Relaxed structures: SrMgPd2Ga

In SrMgPd2Ga, one Ga atom in 5 was replaced by Al or Zn. All runs used one cell of 25 atoms, in which the atoms and the lattice relaxed.

SrMgPd2Ga (I-4m2), relaxed in HSEsol:
{"group": "I-4m2", "cell": {"a": 4.255, "c": 11.326}, "sites": [["Ga", "2d", 0, 0.5, 0.75], ["Mg", "2c", 0, 0.5, 0.25], ["Pd", "4e", 0, 0, 0.3794], ["Sr", "2a", 0, 0, 0]]}

SrMgPd2Ga (I-4m2), relaxed in HSE06:
{"group": "I-4m2", "cell": {"a": 4.305, "c": 11.454}, "sites": [["Ga", "2d", 0, 0.5, 0.75], ["Mg", "2c", 0, 0.5, 0.25], ["Pd", "4e", 0, 0, 0.3787], ["Sr", "2a", 0, 0, 0]]}

Al substituting for Ga in SrMgPd2Ga (I-4m2), 1 in 5, relaxed in r2SCAN:
{"group": "I-4", "cell": {"a": 9.506, "c": 11.556}, "sites": [["Al", "2d", 0, 0.5, 0.75], ["Ga", "8g", 0.1006, 0.2002, 0.2498], ["Mg", "2c", 0, 0.5, 0.25], ["Mg", "8g", 0.1009, 0.1984, 0.7495], ["Pd", "4e", 0, 0, 0.1191], ["Pd", "8g", 0.0985, 0.697, 0.6208], ["Pd", "8g", 0.099, 0.6993, 0.3818], ["Sr", "2b", 0, 0, 0.5], ["Sr", "8g", 0.1006, 0.7011, 0.0003]]}

Al substituting for Ga in SrMgPd2Ga (I-4m2), 1 in 5, relaxed in PBEsol:
{"group": "I-4", "cell": {"a": 9.432, "c": 11.488}, "sites": [["Al", "2d", 0, 0.5, 0.75], ["Ga", "8g", 0.1007, 0.2003, 0.2496], ["Mg", "2c", 0, 0.5, 0.25], ["Mg", "8g", 0.1009, 0.1981, 0.7494], ["Pd", "4e", 0, 0, 0.1177], ["Pd", "8g", 0.0987, 0.6993, 0.3832], ["Pd", "8g", 0.0988, 0.6973, 0.6195], ["Sr", "2b", 0, 0, 0.5], ["Sr", "8g", 0.1005, 0.701, 0.0002]]}

Al substituting for Ga in SrMgPd2Ga (I-4m2), 1 in 5, relaxed in r2SCAN+SOC:
{"group": "I-4", "cell": {"a": 9.502, "c": 11.562}, "sites": [["Al", "2d", 0, 0.5, 0.75], ["Ga", "8g", 0.1007, 0.2003, 0.2495], ["Mg", "2c", 0, 0.5, 0.25], ["Mg", "8g", 0.1008, 0.1983, 0.7495], ["Pd", "4e", 0, 0, 0.119], ["Pd", "8g", 0.0986, 0.6971, 0.6208], ["Pd", "8g", 0.0987, 0.6994, 0.3819], ["Sr", "2b", 0, 0, 0.5], ["Sr", "8g", 0.1006, 0.701, 0.0003]]}

Al substituting for Ga in SrMgPd2Ga (I-4m2), 1 in 5, relaxed in HSEsol:
{"group": "I-4", "cell": {"a": 9.498, "c": 11.363}, "sites": [["Al", "2d", 0, 0.5, 0.75], ["Ga", "8g", 0.1007, 0.2003, 0.2496], ["Mg", "2c", 0, 0.5, 0.25], ["Mg", "8g", 0.1009, 0.1982, 0.7494], ["Pd", "4e", 0, 0, 0.1201], ["Pd", "8g", 0.0986, 0.6969, 0.622], ["Pd", "8g", 0.0988, 0.6993, 0.3809], ["Sr", "2b", 0, 0, 0.5], ["Sr", "8g", 0.1007, 0.7011, 0.0003]]}

Al substituting for Ga in SrMgPd2Ga (I-4m2), 1 in 5, relaxed in HSE06:
{"group": "I-4", "cell": {"a": 9.618, "c": 11.474}, "sites": [["Al", "2d", 0, 0.5, 0.75], ["Ga", "8g", 0.1007, 0.2002, 0.2498], ["Mg", "2c", 0, 0.5, 0.25], ["Mg", "8g", 0.1008, 0.1984, 0.7494], ["Pd", "4e", 0, 0, 0.1211], ["Pd", "8g", 0.0982, 0.6963, 0.6231], ["Pd", "8g", 0.0988, 0.6994, 0.3798], ["Sr", "2b", 0, 0, 0.5], ["Sr", "8g", 0.1007, 0.701, 0.0003]]}

Zn substituting for Ga in SrMgPd2Ga (I-4m2), 1 in 5, relaxed in r2SCAN:
{"group": "I-4", "cell": {"a": 9.502, "c": 11.546}, "sites": [["Ga", "8g", 0.0995, 0.1994, 0.2497], ["Mg", "2c", 0, 0.5, 0.25], ["Mg", "8g", 0.0987, 0.2029, 0.7506], ["Pd", "4e", 0, 0, 0.1195], ["Pd", "8g", 0.1006, 0.7006, 0.3794], ["Pd", "8g", 0.1016, 0.7038, 0.6167], ["Sr", "2b", 0, 0, 0.5], ["Sr", "8g", 0.0998, 0.6994, 0.0003], ["Zn", "2d", 0, 0.5, 0.75]]}

Zn substituting for Ga in SrMgPd2Ga (I-4m2), 1 in 5, relaxed in PBEsol:
{"group": "I-4", "cell": {"a": 9.425, "c": 11.484}, "sites": [["Ga", "8g", 0.0993, 0.1994, 0.2498], ["Mg", "2c", 0, 0.5, 0.25], ["Mg", "8g", 0.0986, 0.2034, 0.7507], ["Pd", "4e", 0, 0, 0.1181], ["Pd", "8g", 0.1008, 0.7007, 0.3806], ["Pd", "8g", 0.1017, 0.704, 0.6153], ["Sr", "2b", 0, 0, 0.5], ["Sr", "8g", 0.0996, 0.6992, 0.0002], ["Zn", "2d", 0, 0.5, 0.75]]}

Zn substituting for Ga in SrMgPd2Ga (I-4m2), 1 in 5, relaxed in r2SCAN+SOC:
{"group": "I-4", "cell": {"a": 9.5, "c": 11.548}, "sites": [["Ga", "8g", 0.0995, 0.1994, 0.2497], ["Mg", "2c", 0, 0.5, 0.25], ["Mg", "8g", 0.0987, 0.2029, 0.7506], ["Pd", "4e", 0, 0, 0.1194], ["Pd", "8g", 0.1006, 0.7005, 0.3795], ["Pd", "8g", 0.1016, 0.7038, 0.6167], ["Sr", "2b", 0, 0, 0.5], ["Sr", "8g", 0.0998, 0.6993, 0.0003], ["Zn", "2d", 0, 0.5, 0.75]]}

Zn substituting for Ga in SrMgPd2Ga (I-4m2), 1 in 5, relaxed in HSEsol:
{"group": "I-4", "cell": {"a": 9.456, "c": 11.452}, "sites": [["Ga", "8g", 0.0992, 0.1994, 0.2495], ["Mg", "2c", 0, 0.5, 0.25], ["Mg", "8g", 0.0987, 0.203, 0.7507], ["Pd", "4e", 0, 0, 0.1201], ["Pd", "8g", 0.1007, 0.7006, 0.3785], ["Pd", "8g", 0.102, 0.7046, 0.6171], ["Sr", "2b", 0, 0, 0.5], ["Sr", "8g", 0.0998, 0.6992, 0.0003], ["Zn", "2d", 0, 0.5, 0.75]]}

Zn substituting for Ga in SrMgPd2Ga (I-4m2), 1 in 5, relaxed in HSE06:
{"group": "I-4", "cell": {"a": 9.568, "c": 11.585}, "sites": [["Ga", "8g", 0.0992, 0.1994, 0.2495], ["Mg", "2c", 0, 0.5, 0.25], ["Mg", "8g", 0.0987, 0.2029, 0.7507], ["Pd", "4e", 0, 0, 0.1209], ["Pd", "8g", 0.1007, 0.7006, 0.3778], ["Pd", "8g", 0.1021, 0.7048, 0.6178], ["Sr", "2b", 0, 0, 0.5], ["Sr", "8g", 0.0998, 0.6993, 0.0004], ["Zn", "2d", 0, 0.5, 0.75]]}
